Relaxed structures: WMo3Se3Te5

In WMo3Se3Te5, one Te atom in 10 (site 2 of 5) was replaced by S, Br or Sb. All runs used one cell of 24 atoms, in which the atoms and the lattice relaxed.

WMo3Se3Te5 (P1), relaxed in r2SCAN+rVV10 (our DFT code):
24
Lattice="-1.2342 -3.45 5.8468 1.2346 -3.4499 -5.8467 12.9034 1.7243 5.769" pbc="T T T"
Te 2.529 -3.45 -3.535
Mo 3.924 -3.45 -1.209
Te 1.91 -5.175 -0.625
Te 1.91 -1.725 -0.625
Te 8.775 -3.45 -0.193
Se 5.276 -1.725 0.093
Mo 10.332 -1.725 1.191
Mo 3.299 -5.175 1.708
Mo 3.299 -1.725 1.708
Te 1.295 -3.45 2.312
Te 8.103 -5.176 2.727
Te 8.102 -1.726 2.727
Se 4.655 -3.45 3.013
Se 4.655 0 3.013
Se 11.5 -1.725 3.445
W 9.734 -3.451 4.052
W 9.734 -0.001 4.052
Mo 2.689 -3.45 4.637
Te 7.54 -3.45 5.653
Se 4.041 -1.725 5.94
Te 11.09 -3.45 6.407
Te 11.089 0 6.407
Mo 9.098 -1.725 7.038
Se 10.266 -1.726 9.292

WMo3Se3Te5 (started in P1), relaxed in rVV10 (our DFT code) (doubtful: it relaxed to a cell whose proportions differ from the given one's by over 8%):
{"group": "Cm", "cell": {"a": 28.362, "b": 3.506, "c": 6.072, "beta": 102.36}, "sites": [["Mo", "2a", 0.1297, 0.5, 0.2955], ["Mo", "2a", 0.13, 0, 0.7967], ["Mo", "2a", 0.3747, 0.5, 0.2139], ["Se", "2a", 0.1882, 0, 0.5209], ["Se", "2a", 0.1884, 0.5, 0.0216], ["Se", "2a", 0.4339, 0.5, 0.6015], ["Te", "2a", 0.062, 0.5, 0.8938], ["Te", "2a", 0.0623, 0, 0.3965], ["Te", "2a", 0.3063, 0.5, 0.4738], ["Te", "2a", 0.3083, 0, 0.9745], ["Te", "2a", 0.4414, 0, 0.1084], ["W", "2a", 0.375, 0, 0.7029]]}

WMo3Se3Te5 (P1), relaxed in vdW-DF3-opt2 (Quantum ESPRESSO):
24
Lattice="-1.2319 -3.4504 5.8465 1.2314 -3.4506 -5.8468 12.7953 1.7263 5.7521" pbc="T T T"
Te 2.475 -3.45 -3.543
Mo 3.897 -3.451 -1.212
Te 1.856 -5.176 -0.636
Te 1.856 -1.725 -0.635
Te 8.672 -3.45 -0.208
Se 5.262 -1.725 0.092
Mo 10.254 -1.725 1.184
Mo 3.273 -5.176 1.703
Mo 3.273 -1.725 1.704
Te 1.244 -3.45 2.304
Te 7.996 -5.174 2.709
Te 7.996 -1.724 2.709
Se 4.641 -3.451 3.01
Se 4.641 0 3.01
Se 11.443 -1.724 3.434
W 9.66 -3.449 4.037
W 9.66 0.001 4.037
Mo 2.666 -3.45 4.635
Te 7.441 -3.45 5.639
Se 4.03 -1.725 5.938
Te 11.035 -3.45 6.4
Te 11.035 0.001 6.401
Mo 9.022 -1.724 7.03
Se 10.211 -1.724 9.281

S substituting for Te (site 2 of 5) in WMo3Se3Te5 (P1), 1 in 10, relaxed in r2SCAN+rVV10 (our DFT code):
24
Lattice="-1.1978 -3.423 5.8077 1.1963 -3.4232 -5.808 12.9138 1.7155 5.822" pbc="T T T"
Te 2.45 -3.424 -3.462
Mo 3.861 -3.371 -1.129
Te 1.853 -5.134 -0.579
S 2.228 -1.712 -0.489
Te 8.748 -3.42 -0.15
Se 5.313 -1.712 0.15
Mo 10.327 -1.713 1.221
Mo 3.263 -5.135 1.74
Mo 3.274 -1.712 1.686
Te 1.253 -3.422 2.346
Te 8.095 -5.129 2.75
Te 8.099 -1.709 2.752
Se 4.616 -3.417 3.035
Se 4.618 -0.006 3.035
Se 11.514 -1.707 3.46
W 9.745 -3.42 4.067
W 9.742 0.005 4.065
Mo 2.663 -3.475 4.678
Te 7.555 -3.418 5.662
Se 4.025 -1.712 5.928
Te 11.12 -3.42 6.405
Te 11.137 0.004 6.391
Mo 9.131 -1.703 7.03
Se 10.318 -1.709 9.268

S substituting for Te (site 2 of 5) in WMo3Se3Te5 (P1), 1 in 10, relaxed in rVV10 (our DFT code) (doubtful: it relaxed to a cell whose proportions differ from the given one's by over 8%):
24
Lattice="-1.2176 -3.4782 5.8999 1.216 -3.4788 -5.9004 12.9304 1.7434 5.8741" pbc="T T T"
Te 2.437 -3.482 -3.523
Mo 3.87 -3.426 -1.152
Te 1.83 -5.221 -0.597
S 2.215 -1.743 -0.502
Te 8.747 -3.472 -0.187
Se 5.351 -1.743 0.147
Mo 10.353 -1.739 1.208
Mo 3.274 -1.742 1.703
Mo 3.263 -5.221 1.76
Te 1.219 -3.48 2.377
Te 8.082 -5.208 2.759
Te 8.086 -1.733 2.761
Se 4.639 -3.475 3.077
Se 4.64 -0.01 3.077
Se 11.566 -1.731 3.482
W 9.764 -3.472 4.096
W 9.76 0.009 4.094
Mo 2.653 -3.537 4.748
Te 7.537 -3.47 5.719
Se 4.039 -1.743 6.015
Te 11.156 -3.472 6.474
Te 11.179 0.007 6.458
Mo 9.137 -1.725 7.109
Se 10.35 -1.732 9.382

Br substituting for Te (site 2 of 5) in WMo3Se3Te5 (P1), 1 in 10, spin-polarized, relaxed in r2SCAN+rVV10 (our DFT code):
24
Lattice="-1.2194 -3.4407 5.8332 1.2181 -3.4413 -5.8338 12.8727 1.7239 5.787" pbc="T T T"
Te 2.485 -3.436 -3.513
Mo 3.888 -3.416 -1.177
Te 1.872 -5.16 -0.6
Br 1.936 -1.718 -0.596
Te 8.749 -3.438 -0.177
Se 5.277 -1.72 0.112
Mo 10.314 -1.719 1.202
Mo 3.28 -5.161 1.725
Mo 3.283 -1.72 1.692
Te 1.266 -3.444 2.32
Te 8.082 -5.157 2.735
Te 8.085 -1.718 2.736
Se 4.62 -3.417 3.031
Se 4.621 -0.024 3.031
Se 11.49 -1.717 3.45
W 9.722 -3.439 4.058
W 9.721 0.003 4.056
Mo 2.668 -3.465 4.656
Te 7.531 -3.438 5.658
Se 4.022 -1.72 5.911
Te 11.086 -3.438 6.406
Te 11.091 0.002 6.4
Mo 9.095 -1.717 7.036
Se 10.271 -1.718 9.284

Sb substituting for Te (site 2 of 5) in WMo3Se3Te5 (P1), 1 in 10, relaxed in r2SCAN+rVV10 (our DFT code):
24
Lattice="-1.235 -3.4618 5.8701 1.2358 -3.4614 -5.8698 12.6907 1.7282 5.7444" pbc="T T T"
Te 2.522 -3.467 -3.545
Mo 3.929 -3.46 -1.212
Te 1.903 -5.193 -0.632
Sb 1.841 -1.732 -0.64
Te 8.596 -3.463 -0.232
Se 5.223 -1.731 0.08
Mo 10.142 -1.733 1.155
Mo 3.285 -5.193 1.712
Mo 3.304 -1.732 1.713
Te 1.286 -3.458 2.325
Te 7.922 -5.195 2.7
Te 7.921 -1.732 2.699
Se 4.608 -3.471 3.008
Se 4.607 0.008 3.008
Se 11.306 -1.732 3.413
W 9.543 -3.464 4.024
W 9.544 -0.002 4.026
Mo 2.693 -3.464 4.658
Te 7.361 -3.464 5.638
Se 3.992 -1.731 5.961
Te 10.896 -3.463 6.386
Te 10.899 -0.002 6.385
Mo 8.906 -1.732 7.025
Se 10.071 -1.733 9.283

Sb substituting for Te (site 2 of 5) in WMo3Se3Te5 (P1), 1 in 10, relaxed in rVV10 (our DFT code) (doubtful: it relaxed to a cell whose proportions differ from the given one's by over 8%):
24
Lattice="-1.2564 -3.5183 5.9639 1.2566 -3.5183 -5.9639 12.7439 1.7579 5.802" pbc="T T T"
Te 2.515 -3.523 -3.614
Mo 3.943 -3.517 -1.243
Te 1.883 -5.278 -0.656
Sb 1.817 -1.76 -0.666
Te 8.631 -3.519 -0.258
Se 5.26 -1.759 0.069
Mo 10.202 -1.761 1.152
Mo 3.29 -5.278 1.726
Mo 3.308 -1.76 1.727
Te 1.259 -3.515 2.35
Te 7.944 -5.279 2.719
Te 7.943 -1.76 2.719
Se 4.634 -3.527 3.045
Se 4.633 0.008 3.045
Se 11.39 -1.759 3.447
W 9.595 -3.519 4.065
W 9.596 -0.001 4.067
Mo 2.687 -3.521 4.721
Te 7.376 -3.519 5.706
Se 4.009 -1.759 6.043
Te 10.966 -3.519 6.467
Te 10.97 -0.001 6.466
Mo 8.945 -1.759 7.116
Se 10.134 -1.761 9.41

Sb substituting for Te (site 2 of 5) in WMo3Se3Te5 (P1), 1 in 10, relaxed in vdW-DF3-opt2 (Quantum ESPRESSO):
24
Lattice="-1.239 -3.4612 5.8666 1.2373 -3.4614 -5.8671 12.568 1.7332 5.7097" pbc="T T T"
Te 2.459 -3.465 -3.557
Mo 3.887 -3.457 -1.218
Sb 1.779 -1.73 -0.656
Te 1.837 -5.191 -0.649
Te 8.495 -3.459 -0.258
Se 5.199 -1.73 0.075
Mo 10.064 -1.73 1.137
Mo 3.245 -5.192 1.7
Mo 3.262 -1.73 1.7
Te 1.221 -3.456 2.31
Te 7.814 -5.19 2.667
Te 7.814 -1.728 2.667
Se 4.576 -3.468 3.002
Se 4.577 0.007 3.002
Se 11.247 -1.728 3.392
W 9.468 -3.46 3.995
W 9.469 0.002 3.998
Mo 2.649 -3.464 4.649
Te 7.258 -3.459 5.609
Se 3.962 -1.73 5.95
Te 10.836 -3.46 6.368
Te 10.842 0.001 6.366
Mo 8.826 -1.727 7.004
Se 10.009 -1.73 9.259
